Relaxed structures from a DFT study of Ru on Pb's site in Pb2ZrTiO6 (R3m)

They can include metastable forms and reference structures, such as a clean host or a free molecule. Learned potentials proposed many of the starting structures, and made any amorphous part.

A periodic cell (36 O, 11 Pb, 1 Ru, 6 Ti and 6 Zr atoms, net moment 2 μB), relaxed in DD-RSH-CAM:
60
Lattice="5.7339 -6.621 -4.7477 -2.867 8.2762 -4.7477 5.7339 6.621 4.7477" pbc="T T T"
O 4.141 2.44 -7.657
Ti 2.855 1.708 -6.228
O 4.316 0.813 -5.355
O 4.28 5.78 -5.351
O 5.763 -1.692 -5.313
O 2.893 3.257 -5.263
O 7.062 5.729 -5.287
O 1.374 5.816 -5.323
Pb 5.727 3.366 -4.762
Pb 0.04 3.305 -4.733
Ru -1.767 7.617 -4.317
Zr 5.652 0.05 -3.895
Zr 8.585 4.934 -3.9
Zr 2.918 5.009 -3.908
O 4.185 -0.928 -2.892
O 7.141 -0.932 -2.906
O 5.784 1.742 -2.874
O 1.404 4.098 -2.905
O 4.383 4.064 -2.891
O 7.103 4.066 -2.882
O 2.892 6.736 -2.871
O 8.565 6.72 -2.902
O 1.467 9.045 -2.875
O 4.173 9.134 -2.928
O 7.108 8.999 -2.659
Pb 5.951 -3.129 -2.497
Pb 2.689 1.824 -2.463
Pb 8.418 1.668 -2.389
Pb 0.234 6.497 -2.377
Pb 5.844 6.743 -2.389
Ti 2.947 -1.69 -1.611
Ti 8.696 -1.64 -1.471
Ti -0.062 3.278 -1.468
Ti 5.688 3.337 -1.482
Ti 2.899 8.272 -1.492
O 2.734 -0.005 -0.618
O 8.478 -0.005 -0.56
O 4.302 2.491 -0.556
O 7.116 2.487 -0.585
O 10.013 2.514 -0.55
O 1.454 2.578 -0.608
O 5.738 4.952 -0.56
O 4.351 7.508 -0.594
O 2.893 9.935 -0.605
O 4.246 12.483 -0.594
O 1.516 7.437 -0.533
O 7.228 7.365 -0.535
Pb 8.474 5.039 -0.08
Pb 5.851 0.095 -0.014
Pb 2.758 4.954 0.011
Zr 2.873 1.653 0.846
Zr 8.755 1.614 0.884
Zr 5.682 6.602 0.926
O 7.217 5.705 1.81
O 2.751 3.389 1.858
O 8.48 3.382 1.884
O 4.142 5.747 1.898
O 5.811 8.389 1.861
O 4.393 10.719 1.856
Pb 5.925 3.193 2.231

A periodic cell (36 O, 11 Pb, 1 Ru, 6 Ti and 6 Zr atoms, charge -1, net moment 1 μB), relaxed in DD-RSH-CAM:
60
Lattice="5.7339 -6.621 -4.7477 -2.867 8.2762 -4.7477 5.7339 6.621 4.7477" pbc="T T T"
O 4.08 2.503 -7.587
Ti 2.884 1.716 -6.239
O 4.278 5.76 -5.356
O 5.767 -1.736 -5.266
O 4.309 0.812 -5.337
O 7.058 5.719 -5.294
O 1.361 5.809 -5.293
O 2.841 3.256 -5.231
Pb 0.112 3.283 -4.751
Pb 5.841 3.4 -4.761
Ru -1.63 7.53 -4.214
Zr 5.663 0.039 -3.904
Zr 2.947 4.989 -3.893
Zr 8.658 5.01 -3.915
O 4.194 -0.913 -2.886
O 7.148 -0.942 -2.895
O 5.804 1.729 -2.861
O 7.166 4.049 -2.915
O 1.427 4.081 -2.891
O 4.422 4.066 -2.888
O 2.911 6.741 -2.876
O 1.433 9.008 -2.872
O 4.155 9.166 -2.935
O 8.523 6.742 -2.844
O 7.065 9.011 -2.634
Pb 5.952 -3.156 -2.506
Pb 2.645 1.773 -2.475
Pb 8.381 1.757 -2.438
Pb 0.261 6.509 -2.436
Pb 5.901 6.759 -2.398
Ti 2.934 -1.696 -1.594
Ti 8.69 -1.624 -1.474
Ti -0.063 3.285 -1.466
Ti 5.657 3.324 -1.475
Ti 2.905 8.27 -1.472
O 4.255 12.445 -0.657
O 2.761 -0.018 -0.631
O 1.457 2.549 -0.612
O 7.126 2.486 -0.602
O 10.013 2.504 -0.569
O 5.749 4.946 -0.565
O 4.366 7.526 -0.596
O 2.891 9.95 -0.617
O 8.474 -0.026 -0.544
O 4.306 2.487 -0.545
O 7.209 7.373 -0.516
O 1.55 7.474 -0.485
Pb 8.48 5.05 -0.064
Pb 5.849 0.085 0
Pb 2.744 4.897 0.019
Zr 2.813 1.579 0.849
Zr 8.746 1.625 0.867
Zr 5.67 6.598 0.914
O 2.726 3.369 1.836
O 7.224 5.727 1.806
O 8.495 3.394 1.861
O 4.146 5.721 1.899
O 5.825 8.376 1.861
O 4.426 10.747 1.86
Pb 5.906 3.182 2.222

A periodic cell (36 O, 11 Pb, 1 Ru, 6 Ti and 6 Zr atoms, charge -2), relaxed in DD-RSH-CAM:
60
Lattice="5.7339 -6.621 -4.7477 -2.867 8.2762 -4.7477 5.7339 6.621 4.7477" pbc="T T T"
O 4.22 2.424 -7.422
Ti 2.93 1.722 -6.299
O 5.889 -1.674 -5.317
O 7.137 5.571 -5.302
O 1.456 5.675 -5.329
O 4.389 5.681 -5.274
O 4.204 0.686 -5.221
O 2.778 3.175 -5.149
Pb 0.241 3.559 -5.142
O 4.566 -4.145 -5.044
Pb 2.846 -1.341 -4.934
Pb 5.87 3.499 -4.817
Zr 5.757 0.054 -3.901
Zr 2.946 5.011 -3.893
Zr 8.689 5.065 -3.901
O 4.338 -1.024 -2.874
O 1.324 4.174 -2.896
O 7.005 4.165 -2.867
O 4.209 9.024 -2.863
O 1.499 9.106 -2.921
O 7.31 -0.899 -2.811
O 5.632 1.695 -2.826
Pb 8.416 1.859 -2.847
O 2.753 6.71 -2.848
O 0.214 1.672 -2.678
O 4.283 4.013 -2.744
O 8.476 6.618 -2.73
Pb 5.487 -3.089 -2.581
Pb 6.051 6.833 -2.563
O 7.084 8.987 -2.57
Pb 2.987 1.871 -2.507
Pb 0.268 6.536 -2.416
Ti 2.753 -1.612 -1.561
Ti -0.017 3.257 -1.588
Ti 8.612 -1.647 -1.497
Ti 2.985 8.288 -1.522
Ti 5.758 3.365 -1.449
O 2.983 -0.064 -0.554
O 7.221 2.426 -0.595
O 1.639 2.638 -0.582
O 1.412 7.451 -0.607
O 2.826 9.892 -0.6
O 4.416 2.397 -0.517
O 7.178 7.262 -0.477
O 4.405 12.352 -0.485
O 5.74 4.858 -0.418
O 4.266 7.484 -0.441
O 8.736 -0.219 -0.315
Pb 5.597 0.205 -0.052
Pb 2.693 4.754 -0.096
Zr 2.701 1.541 0.848
Zr 8.658 1.657 0.783
Zr 5.709 6.629 0.879
O 2.977 3.342 1.825
O 7.335 5.674 1.884
O 8.713 3.255 2.02
O 4.284 10.595 2.009
O 4.365 5.613 2.09
Pb 5.457 3.237 2.216
Ru 4.513 7.339 3.287

A periodic cell (36 O, 11 Pb, 1 Ru, 6 Ti and 6 Zr atoms, charge +4), relaxed in DD-RSH-CAM:
60
Lattice="5.7339 -6.621 -4.7477 -2.867 8.2762 -4.7477 5.7339 6.621 4.7477" pbc="T T T"
O 4.294 2.517 -7.364
Ti 2.987 1.684 -6.452
Pb 6.029 3.337 -5.434
Pb 0.39 3.215 -5.337
O 1.499 5.612 -5.177
O 5.561 -1.812 -5.143
O 4.15 0.769 -5.089
O 4.45 5.879 -5.117
O 2.843 3.164 -5.005
O 7.113 5.765 -5.047
Zr 5.768 -0.031 -4.019
Zr 3.076 4.96 -3.991
Pb 3.005 1.607 -3.193
Pb 8.443 2.008 -3.182
Pb 5.79 -3.408 -3.127
Pb 6.118 6.542 -3.113
O 3.059 -3.238 -2.823
Pb 0.362 6.716 -2.753
O 2.72 6.686 -2.762
O 7.215 -0.908 -2.697
O 4.287 -0.814 -2.652
O 5.714 1.657 -2.671
O 1.368 4.136 -2.671
O 1.421 9.133 -2.666
O 4.232 9.101 -2.729
O 4.277 4.092 -2.572
O 7.095 4.111 -2.639
O 8.538 6.596 -2.616
O 7.201 9.095 -2.535
Ti 2.914 8.257 -1.753
Ti 8.499 -1.765 -1.68
Ti 5.797 3.318 -1.662
Ti 0.023 3.45 -1.687
Ti 3.193 -1.844 -1.462
Pb 8.682 5.117 -0.762
Pb 5.669 0.141 -0.739
O 4.471 12.407 -0.667
Pb 2.906 4.581 -0.634
O 8.938 0.01 -0.457
O 10.181 2.192 -0.467
O 1.336 7.494 -0.512
O 7.06 2.452 -0.372
O 4.106 7.545 -0.426
O 3.124 -0.215 -0.348
O 4.325 2.487 -0.299
O 1.417 2.648 -0.342
O 5.662 4.838 -0.27
O 2.723 9.888 -0.34
O 0.364 -0.138 -0.217
O 7.151 7.452 -0.191
Zr 5.506 6.65 0.508
Zr 3.096 11.742 0.527
Zr 2.79 1.48 0.614
Zr 8.476 1.744 0.847
Pb 5.539 3.181 1.619
O 2.986 3.378 2.049
O 4.27 10.654 2.055
O 5.614 8.109 2.223
O 4.423 5.907 2.265
Ru 4.92 7.092 3.651

A periodic cell (36 O, 12 Pb, 6 Ti and 6 Zr atoms), relaxed in DD-RSH-CAM:
60
Lattice="5.7339 -6.621 -4.7477 -2.867 8.2762 -4.7477 5.7339 6.621 4.7477" pbc="T T T"
O 4.203 2.417 -7.648
Ti 2.894 1.67 -6.243
O 5.767 -1.691 -5.305
O 4.297 0.846 -5.333
O 2.829 3.302 -5.346
O 1.405 5.8 -5.327
O 4.285 5.798 -5.337
O 7.137 5.798 -5.332
Pb 5.739 -6.58 -4.745
Pb 0.108 3.298 -4.737
Pb 5.835 3.346 -4.741
Pb 2.863 8.265 -4.731
Zr 5.685 0.028 -3.879
Zr 2.914 4.955 -3.862
Zr 8.676 4.976 -3.863
O 4.202 -0.894 -2.877
O 7.216 -0.88 -2.906
O 5.801 1.761 -2.88
O 1.386 4.061 -2.888
O 4.409 4.078 -2.872
O 7.115 4.113 -2.913
O 2.824 6.7 -2.892
O 8.55 6.714 -2.888
O 1.445 8.983 -2.888
O 7.226 9.04 -2.891
O 4.171 9.058 -2.882
Pb 5.782 -3.24 -2.409
Pb 2.707 1.665 -2.416
Pb 8.519 1.693 -2.391
Pb 5.894 6.576 -2.427
Pb 0.153 6.774 -2.437
Ti 2.892 -1.646 -1.495
Ti 8.614 -1.645 -1.497
Ti -0.038 3.345 -1.485
Ti 5.686 3.297 -1.488
Ti 2.925 8.312 -1.493
O 2.827 -0.017 -0.601
O 8.558 -0.003 -0.595
O 1.428 2.474 -0.589
O 4.327 2.48 -0.552
O 7.169 2.498 -0.6
O 10.046 2.474 -0.578
O 5.772 4.964 -0.604
O 1.455 7.412 -0.588
O 7.182 7.448 -0.592
O 4.275 7.451 -0.568
O 2.827 9.915 -0.588
O 4.288 12.406 -0.597
Pb 8.538 4.948 0.01
Pb 2.761 5.048 -0.012
Zr 8.594 1.649 0.886
Zr 2.862 1.695 0.873
Zr 5.69 6.618 0.859
O 7.217 5.718 1.839
O 2.812 3.401 1.88
O 8.561 3.398 1.857
O 4.203 5.718 1.867
O 5.816 8.35 1.853
O 4.402 10.664 1.882
Pb 5.774 3.418 2.341

A periodic cell (36 O, 11 Pb, 1 Ru, 6 Ti and 6 Zr atoms, charge +5, net moment 1 μB), relaxed in HSE06:
60
Lattice="5.7339 -6.621 -4.7477 -2.867 8.2762 -4.7477 5.7339 6.621 4.7477" pbc="T T T"
O 4.08 2.36 -7.741
Ti 2.881 1.766 -6.084
O 4.338 0.835 -5.411
O 4.294 5.74 -5.267
O 7.119 5.665 -5.272
O 1.434 5.769 -5.243
O 5.755 -1.824 -5.135
O 2.792 3.247 -5.142
Pb 0.092 3.306 -4.808
Pb 5.761 3.398 -4.754
Ru 5.735 -5.714 -4.449
Zr 5.622 0.026 -3.906
Zr 2.908 4.929 -3.795
O 7.393 8.961 -2.983
O 5.871 1.766 -2.897
O 2.863 6.722 -2.892
O 4.209 -0.861 -2.806
O 7.137 -0.884 -2.774
O 4.441 4.119 -2.785
O 7.122 4.217 -2.802
O 1.362 4.136 -2.701
O 4.185 9.054 -2.745
O 1.364 8.918 -2.642
Pb 5.754 -2.971 -2.464
Pb 8.352 1.559 -2.473
Pb 0.252 6.689 -2.519
Pb 2.781 1.413 -2.384
Pb 5.714 6.43 -2.431
Ti -0.036 3.449 -1.603
Ti 5.692 3.314 -1.45
Ti 2.986 8.2 -1.532
Ti 2.87 -1.712 -1.4
Ti 8.63 -1.655 -1.359
O 7.249 7.365 -0.662
O 4.343 7.342 -0.59
O 2.958 -0.069 -0.51
O 8.442 -0.074 -0.487
O 4.338 2.409 -0.517
O 7.236 2.489 -0.537
O 5.778 4.89 -0.482
O 1.596 7.079 -0.513
O 4.353 12.265 -0.5
O 1.244 2.181 -0.39
O 10.248 2.206 -0.355
O 2.817 9.695 -0.346
Pb 5.781 -0.143 -0.132
Pb 8.477 4.916 -0.02
Pb 2.694 5.103 0.194
Zr 2.888 11.321 0.707
Zr 3.033 1.62 0.883
Zr 8.476 1.644 0.905
Zr 5.689 6.668 0.902
O 2.775 3.426 1.792
O 5.834 8.412 1.818
O 8.595 3.363 1.908
O 4.15 5.718 1.87
O 7.214 5.688 1.886
O 4.331 10.719 2.055
Pb 5.808 3.602 2.211
O 5.715 6.233 4.111

A periodic cell (36 O, 11 Pb, 1 Ru, 6 Ti and 6 Zr atoms, charge +5, net moment 1 μB), relaxed in DD-RSH-CAM:
60
Lattice="5.7339 -6.621 -4.7477 -2.867 8.2762 -4.7477 5.7339 6.621 4.7477" pbc="T T T"
O 4.058 2.363 -7.752
Ti 2.858 1.754 -6.036
O 4.27 0.841 -5.375
O 1.423 5.762 -5.252
O 4.262 5.801 -5.252
O 5.719 -1.83 -5.182
O 2.777 3.262 -5.154
O 7.13 5.706 -5.228
Pb 0.094 3.356 -4.868
Pb 2.917 8.092 -4.838
Pb 5.778 3.321 -4.736
Ru 5.743 -5.633 -4.405
Zr 5.69 -0.024 -3.969
Zr 2.926 4.92 -3.817
O 7.406 8.963 -3.022
O 5.825 1.722 -2.88
O 2.818 6.685 -2.852
O 4.213 -0.859 -2.821
O 7.179 -0.898 -2.838
O 4.437 4.117 -2.784
O 1.303 4.165 -2.773
O 7.093 4.174 -2.816
O 1.425 8.922 -2.707
O 4.204 8.987 -2.732
Pb 8.31 1.45 -2.462
Pb 0.274 6.725 -2.546
Pb 5.84 -2.924 -2.446
Pb 2.967 1.325 -2.387
Pb 5.677 6.416 -2.385
Ti -0.05 3.489 -1.713
Ti 5.72 3.325 -1.465
Ti 2.918 8.177 -1.476
Ti 2.876 -1.715 -1.405
Ti 8.67 -1.679 -1.399
O 1.473 7.269 -0.56
O 7.195 7.418 -0.646
O 2.972 -0.078 -0.525
O 8.443 -0.058 -0.537
O 4.324 2.447 -0.513
O 7.218 2.48 -0.538
O 5.779 4.894 -0.498
O 4.274 7.298 -0.54
O 4.349 12.263 -0.514
O 2.824 9.729 -0.373
O 1.235 2.16 -0.312
O 10.261 2.157 -0.318
Pb 8.493 4.906 0.019
Pb 2.855 5.021 0.027
Zr 2.862 11.325 0.702
Zr 8.392 1.618 0.906
Zr 3.091 1.691 0.927
Zr 5.685 6.703 0.949
O 8.586 3.348 1.888
O 2.802 3.354 1.949
O 4.214 5.673 1.923
O 7.225 5.695 1.883
O 5.778 8.439 1.86
O 4.318 10.75 2.03
Pb 5.797 3.653 2.237
O 5.751 6.301 4.156
